Relaxed structures: Ca2PdZn3Al4

One point defect at a time was put into Ca2PdZn3Al4: Al vacancy (site 1 of 3); Zn-on-Al antisite (site 3 of 3); Ca vacancy. The perfect cell has 30 atoms. Its lattice was held, and the atoms relaxed.

Ca2PdZn3Al4 (P-4m2), relaxed in r2SCAN:
{"group": "P-4m2", "cell": {"a": 4.135, "c": 11.129}, "sites": [["Al", "1c", 0.5, 0.5, 0.5], ["Al", "1d", 0, 0, 0.5], ["Al", "2g", 0, 0.5, 0.1296], ["Ca", "2g", 0, 0.5, 0.7511], ["Pd", "1a", 0, 0, 0], ["Zn", "1b", 0.5, 0.5, 0], ["Zn", "2g", 0, 0.5, 0.3583]]}

Ca2PdZn3Al4 (P-4m2), relaxed in PBEsol:
{"group": "P-4m2", "cell": {"a": 4.098, "c": 11.123}, "sites": [["Al", "1c", 0.5, 0.5, 0.5], ["Al", "1d", 0, 0, 0.5], ["Al", "2g", 0, 0.5, 0.1307], ["Ca", "2g", 0, 0.5, 0.7515], ["Pd", "1a", 0, 0, 0], ["Zn", "1b", 0.5, 0.5, 0], ["Zn", "2g", 0, 0.5, 0.3573]]}

A neutral Al vacancy (site 1 of 3) in Ca2PdZn3Al4 (P-4m2), 30-atom cell, relaxed in r2SCAN:
{"group": "C222", "cell": {"a": 5.848, "b": 17.544, "c": 11.129}, "sites": [["Al", "2d", 0, 0, 0.5], ["Al", "4h", 0, 0.1681, 0.5], ["Al", "4h", 0, 0.329, 0.5], ["Al", "4k", 0.25, 0.25, 0.1253], ["Al", "8l", 0.2456, 0.4185, 0.867], ["Ca", "4k", 0.25, 0.25, 0.7525], ["Ca", "8l", 0.2458, 0.0837, 0.2514], ["Pd", "2a", 0, 0, 0], ["Pd", "4g", 0, 0.3353, 0], ["Zn", "2b", 0, 0.5, 0], ["Zn", "4g", 0, 0.1628, 0], ["Zn", "4k", 0.25, 0.25, 0.3544], ["Zn", "8l", 0.2431, 0.4176, 0.6351]]}

A neutral Al vacancy (site 1 of 3) in Ca2PdZn3Al4 (P-4m2), 30-atom cell, relaxed in PBEsol:
{"group": "C222", "cell": {"a": 5.795, "b": 17.385, "c": 11.123}, "sites": [["Al", "2d", 0, 0, 0.5], ["Al", "4h", 0, 0.1672, 0.5], ["Al", "4h", 0, 0.33, 0.5], ["Al", "4k", 0.25, 0.25, 0.127], ["Al", "8l", 0.2452, 0.4185, 0.8656], ["Ca", "4k", 0.25, 0.25, 0.7517], ["Ca", "8l", 0.244, 0.0842, 0.2506], ["Pd", "2a", 0, 0, 0], ["Pd", "4g", 0, 0.3353, 0], ["Zn", "2b", 0, 0.5, 0], ["Zn", "4g", 0, 0.1629, 0], ["Zn", "4k", 0.25, 0.25, 0.3544], ["Zn", "8l", 0.2392, 0.419, 0.6359]]}

A neutral Zn-on-Al antisite (site 3 of 3) in Ca2PdZn3Al4 (P-4m2), 30-atom cell, relaxed in r2SCAN:
30
Lattice="4.1351 4.1351 0 -8.2703 4.1351 0 0 0 11.129" pbc="T T T"
Pd -0.004 0.003 0.024
Pd -4.135 4.135 0.005
Pd 0.004 4.133 0.024
Al -6.194 4.136 1.446
Al -2.076 4.134 1.446
Al 2.068 4.135 1.453
Ca 0 2.068 2.799
Ca -4.129 6.203 2.775
Ca -0.006 6.202 2.775
Zn -6.198 4.132 3.991
Zn -2.072 4.138 3.991
Zn 2.068 4.135 3.993
Al -2.079 2.071 5.561
Al -4.135 4.135 5.573
Al -0.003 4.147 5.56
Al -6.192 6.199 5.561
Al -2.068 6.203 5.574
Al -4.133 8.258 5.56
Zn 0 2.068 7.1
Zn -4.132 2.068 7.156
Zn -4.138 6.202 7.156
Ca 2.068 4.135 8.348
Ca -6.216 4.135 8.366
Ca -2.054 4.135 8.366
Zn 0 2.068 9.57
Al -4.11 2.065 9.708
Al -4.161 6.205 9.708
Zn -1.984 2.064 11.114
Zn 1.984 2.071 11.114
Zn -2.068 6.203 11.122

A neutral Zn-on-Al antisite (site 3 of 3) in Ca2PdZn3Al4 (P-4m2), 30-atom cell, relaxed in PBEsol:
30
Lattice="4.0978 4.0978 0 -8.1956 4.0978 0 0 0 11.1231" pbc="T T T"
Pd -0.005 0.008 0.021
Pd -4.098 4.098 0.006
Pd 0.005 4.09 0.021
Al -6.14 4.102 1.459
Al -2.055 4.094 1.459
Al 2.049 4.098 1.468
Ca 0 2.049 2.797
Ca -4.093 6.148 2.769
Ca -0.005 6.145 2.769
Zn -6.141 4.094 3.978
Zn -2.055 4.102 3.978
Zn 2.049 4.098 3.979
Al -2.06 2.053 5.557
Al -4.098 4.098 5.572
Al -0.003 4.11 5.557
Al -6.136 6.143 5.557
Al -2.049 6.147 5.574
Al -4.095 8.183 5.557
Zn 0 2.049 7.107
Zn -4.094 2.05 7.165
Zn -4.102 6.145 7.165
Ca 2.049 4.098 8.348
Ca -6.163 4.098 8.368
Ca -2.033 4.098 8.368
Zn 0 2.049 9.543
Al -4.069 2.045 9.693
Al -4.127 6.15 9.693
Zn -1.952 2.043 11.102
Zn 1.952 2.055 11.102
Zn -2.049 6.147 11.117

A neutral Ca vacancy in Ca2PdZn3Al4 (P-4m2), 30-atom cell, relaxed in r2SCAN:
29
Lattice="4.1351 4.1351 0 -8.2703 4.1351 0 0 0 11.129" pbc="T T T"
Pd -4.135 4.135 0.048
Zn -2.068 6.203 0.082
Al -1.978 4.053 1.448
Al -6.292 4.217 1.448
Al 2.068 4.135 1.5
Ca -4.162 2.099 2.774
Ca -4.108 6.171 2.774
Zn -2.038 4.107 3.98
Zn 2.068 4.135 3.984
Zn -6.232 4.163 3.98
Al -2.075 2.067 5.565
Al -4.135 4.135 5.552
Al 0 4.142 5.567
Al -6.195 6.204 5.565
Al -2.068 6.203 5.551
Al -4.135 8.263 5.567
Zn -4.15 2.076 7.148
Zn 0 2.068 7.137
Zn -4.12 6.194 7.148
Ca 2.068 4.135 8.345
Ca -6.207 4.145 8.359
Ca -2.064 4.125 8.359
Al -4.187 2.107 9.69
Al 0 2.068 9.686
Al -4.084 6.164 9.69
Zn -2.097 2.035 11.074
Zn 2.097 2.1 11.074
Pd 4.087 4.119 11.099
Pd 0.049 4.151 11.099

A neutral Ca vacancy in Ca2PdZn3Al4 (P-4m2), 30-atom cell, relaxed in PBEsol:
29
Lattice="4.0978 4.0978 0 -8.1956 4.0978 0 0 0 11.1231" pbc="T T T"
Pd -4.098 4.098 0.066
Zn -2.049 6.147 0.103
Al -1.94 3.997 1.466
Al 2.049 4.098 1.519
Al -6.256 4.199 1.466
Ca -4.13 2.086 2.774
Ca -4.066 6.109 2.774
Zn -6.183 4.132 3.97
Zn -2.013 4.064 3.97
Zn 2.049 4.098 3.978
Al -4.098 4.098 5.542
Al -2.049 6.147 5.54
Al -2.058 2.047 5.566
Al 0.001 4.107 5.569
Al -6.138 6.149 5.566
Al -4.099 8.186 5.569
Zn 0 2.049 7.142
Zn -4.117 2.063 7.152
Zn -4.078 6.132 7.152
Ca -6.154 4.112 8.349
Ca -2.041 4.084 8.349
Ca 2.049 4.098 8.34
Al 0 2.049 9.66
Al -4.161 2.1 9.666
Al -4.034 6.096 9.666
Zn -2.082 2.008 11.061
Zn 2.082 2.09 11.061
Pd 0.055 4.12 11.083
Pd 4.043 4.076 11.083
